Relaxed structures: TaNbSeSTe2

In TaNbSeSTe2, one S atom in 6 (next to 3 Nb) was replaced by N or P. All runs used one cell of 36 atoms, in which the atoms and the lattice relaxed.

TaNbSeSTe2 (P3m1), relaxed in r2SCAN+D3(BJ) (VASP):
{"group": "P3m1", "cell": {"a": 3.534, "c": 26.664}, "sites": [["Nb", "1a", 0, 0, 0.1153], ["Nb", "1a", 0, 0, 0.6234], ["S", "1a", 0, 0, 0.8171], ["S", "1c", "2/3", "1/3", 0.0629], ["Se", "1a", 0, 0, 0.3109], ["Se", "1c", "2/3", "1/3", 0.5639], ["Ta", "1c", "2/3", "1/3", 0.3704], ["Ta", "1c", "2/3", "1/3", 0.8697], ["Te", "1a", 0, 0, 0.4417], ["Te", "1a", 0, 0, 0.9418], ["Te", "1c", "2/3", "1/3", 0.1877], ["Te", "1c", "2/3", "1/3", 0.6952]]}

TaNbSeSTe2 (P3m1), relaxed in rev-vdW-DF2 (VASP):
{"group": "P3m1", "cell": {"a": 3.527, "c": 26.613}, "sites": [["Nb", "1a", 0, 0, 0.1155], ["Nb", "1a", 0, 0, 0.6233], ["S", "1a", 0, 0, 0.8163], ["S", "1c", "2/3", "1/3", 0.0625], ["Se", "1a", 0, 0, 0.3096], ["Se", "1c", "2/3", "1/3", 0.5628], ["Ta", "1c", "2/3", "1/3", 0.3702], ["Ta", "1c", "2/3", "1/3", 0.8697], ["Te", "1a", 0, 0, 0.4426], ["Te", "1a", 0, 0, 0.9428], ["Te", "1c", "2/3", "1/3", 0.1888], ["Te", "1c", "2/3", "1/3", 0.6961]]}

TaNbSeSTe2 (P3m1), relaxed in optB88-vdW (CP2K):
{"group": "P3m1", "cell": {"a": 3.579, "c": 27.052}, "sites": [["Nb", "1a", 0, 0, 0.3756], ["Nb", "1a", 0, 0, 0.886], ["S", "1a", 0, 0, 0.1824], ["S", "1c", "2/3", "1/3", 0.9377], ["Se", "1a", 0, 0, 0.6889], ["Se", "1c", "2/3", "1/3", 0.435], ["Ta", "1c", "2/3", "1/3", 0.1307], ["Ta", "1c", "2/3", "1/3", 0.6297], ["Te", "1a", 0, 0, 0.0585], ["Te", "1a", 0, 0, 0.5584], ["Te", "1c", "2/3", "1/3", 0.3038], ["Te", "1c", "2/3", "1/3", 0.8134]]}

N substituting for S (next to 3 Nb) in TaNbSeSTe2 (P3m1), 1 in 6, relaxed in r2SCAN+D3(BJ) (VASP):
{"group": "P31m", "cell": {"a": 6.111, "c": 26.567}, "sites": [["N", "1a", 0, 0, 0.0859], ["Nb", "3c", 0, 0.6667, 0.6228], ["Nb", "3c", 0, 0.6882, 0.1123], ["S", "2b", "1/3", "2/3", 0.0632], ["S", "3c", 0, 0.666, 0.8174], ["Se", "1a", 0, 0, 0.563], ["Se", "2b", "1/3", "2/3", 0.563], ["Se", "3c", 0, 0.6668, 0.3091], ["Ta", "1a", 0, 0, 0.369], ["Ta", "1a", 0, 0, 0.87], ["Ta", "2b", "1/3", "2/3", 0.3689], ["Ta", "2b", "1/3", "2/3", 0.8705], ["Te", "1a", 0, 0, 0.1934], ["Te", "1a", 0, 0, 0.695], ["Te", "2b", "1/3", "2/3", 0.1842], ["Te", "2b", "1/3", "2/3", 0.6949], ["Te", "3c", 0, 0.6666, 0.4405], ["Te", "3c", 0, 0.6679, 0.9426]]}

N substituting for S (next to 3 Nb) in TaNbSeSTe2 (P3m1), 1 in 6, relaxed in rev-vdW-DF2 (VASP):
{"group": "P31m", "cell": {"a": 6.1, "c": 26.54}, "sites": [["N", "1a", 0, 0, 0.9131], ["Nb", "3c", 0, 0.3131, 0.8869], ["Nb", "3c", 0, 0.3333, 0.3773], ["S", "2b", "1/3", "2/3", 0.9368], ["S", "3c", 0, 0.334, 0.1839], ["Se", "1a", 0, 0, 0.4381], ["Se", "2b", "1/3", "2/3", 0.4381], ["Se", "3c", 0, 0.333, 0.6922], ["Ta", "1a", 0, 0, 0.1306], ["Ta", "1a", 0, 0, 0.6312], ["Ta", "2b", "1/3", "2/3", 0.1301], ["Ta", "2b", "1/3", "2/3", 0.6313], ["Te", "1a", 0, 0, 0.3043], ["Te", "1a", 0, 0, 0.805], ["Te", "2b", "1/3", "2/3", 0.3042], ["Te", "2b", "1/3", "2/3", 0.8142], ["Te", "3c", 0, 0.3321, 0.0571], ["Te", "3c", 0, 0.3336, 0.5587]]}

N substituting for S (next to 3 Nb) in TaNbSeSTe2 (P3m1), 1 in 6, relaxed in optB88-vdW (CP2K):
{"group": "P31m", "cell": {"a": 6.187, "c": 26.961}, "sites": [["N", "1a", 0, 0, 0.9156], ["Nb", "3c", 0, 0.3106, 0.8893], ["Nb", "3c", 0, 0.3333, 0.3759], ["S", "2b", "1/3", "2/3", 0.9379], ["S", "3c", 0, 0.334, 0.1818], ["Se", "1a", 0, 0, 0.4356], ["Se", "2b", "1/3", "2/3", 0.4356], ["Se", "3c", 0, 0.3334, 0.6908], ["Ta", "1a", 0, 0, 0.1301], ["Ta", "1a", 0, 0, 0.6313], ["Ta", "2b", "1/3", "2/3", 0.1296], ["Ta", "2b", "1/3", "2/3", 0.6313], ["Te", "1a", 0, 0, 0.3037], ["Te", "1a", 0, 0, 0.8079], ["Te", "2b", "1/3", "2/3", 0.3037], ["Te", "2b", "1/3", "2/3", 0.8174], ["Te", "3c", 0, 0.332, 0.0574], ["Te", "3c", 0, 0.3334, 0.5597]]}

P substituting for S (next to 3 Nb) in TaNbSeSTe2 (P3m1), 1 in 6, relaxed in r2SCAN+D3(BJ) (VASP):
{"group": "P31m", "cell": {"a": 6.139, "c": 26.625}, "sites": [["Nb", "3c", 0, 0.6563, 0.1151], ["Nb", "3c", 0, 0.6667, 0.6232], ["P", "1a", 0, 0, 0.069], ["S", "2b", "1/3", "2/3", 0.0625], ["S", "3c", 0, 0.6666, 0.817], ["Se", "1a", 0, 0, 0.5637], ["Se", "2b", "1/3", "2/3", 0.5637], ["Se", "3c", 0, 0.6671, 0.3106], ["Ta", "1a", 0, 0, 0.3702], ["Ta", "1a", 0, 0, 0.8696], ["Ta", "2b", "1/3", "2/3", 0.37], ["Ta", "2b", "1/3", "2/3", 0.8697], ["Te", "1a", 0, 0, 0.1862], ["Te", "1a", 0, 0, 0.6949], ["Te", "2b", "1/3", "2/3", 0.1892], ["Te", "2b", "1/3", "2/3", 0.6949], ["Te", "3c", 0, 0.6665, 0.4413], ["Te", "3c", 0, 0.6669, 0.9416]]}

P substituting for S (next to 3 Nb) in TaNbSeSTe2 (P3m1), 1 in 6, relaxed in rev-vdW-DF2 (VASP):
{"group": "P31m", "cell": {"a": 6.124, "c": 26.572}, "sites": [["Nb", "3c", 0, 0.6566, 0.1153], ["Nb", "3c", 0, 0.6666, 0.6232], ["P", "1a", 0, 0, 0.0675], ["S", "2b", "1/3", "2/3", 0.0618], ["S", "3c", 0, 0.6667, 0.8163], ["Se", "1a", 0, 0, 0.5628], ["Se", "2b", "1/3", "2/3", 0.5628], ["Se", "3c", 0, 0.6672, 0.3092], ["Ta", "1a", 0, 0, 0.37], ["Ta", "1a", 0, 0, 0.8696], ["Ta", "2b", "1/3", "2/3", 0.3698], ["Ta", "2b", "1/3", "2/3", 0.8696], ["Te", "1a", 0, 0, 0.1872], ["Te", "1a", 0, 0, 0.696], ["Te", "2b", "1/3", "2/3", 0.1902], ["Te", "2b", "1/3", "2/3", 0.696], ["Te", "3c", 0, 0.6664, 0.4422], ["Te", "3c", 0, 0.6668, 0.9427]]}

P substituting for S (next to 3 Nb) in TaNbSeSTe2 (P3m1), 1 in 6, relaxed in optB88-vdW (CP2K):
{"group": "P31m", "cell": {"a": 6.215, "c": 27.016}, "sites": [["Nb", "3c", 0, 0.6572, 0.1138], ["Nb", "3c", 0, 0.6667, 0.6243], ["P", "1a", 0, 0, 0.0674], ["S", "2b", "1/3", "2/3", 0.062], ["S", "3c", 0, 0.6667, 0.8175], ["Se", "1a", 0, 0, 0.5649], ["Se", "2b", "1/3", "2/3", 0.5649], ["Se", "3c", 0, 0.6671, 0.3109], ["Ta", "1a", 0, 0, 0.3702], ["Ta", "1a", 0, 0, 0.8691], ["Ta", "2b", "1/3", "2/3", 0.37], ["Ta", "2b", "1/3", "2/3", 0.8691], ["Te", "1a", 0, 0, 0.1855], ["Te", "1a", 0, 0, 0.6961], ["Te", "2b", "1/3", "2/3", 0.1879], ["Te", "2b", "1/3", "2/3", 0.6961], ["Te", "3c", 0, 0.6665, 0.4413], ["Te", "3c", 0, 0.6667, 0.9412]]}
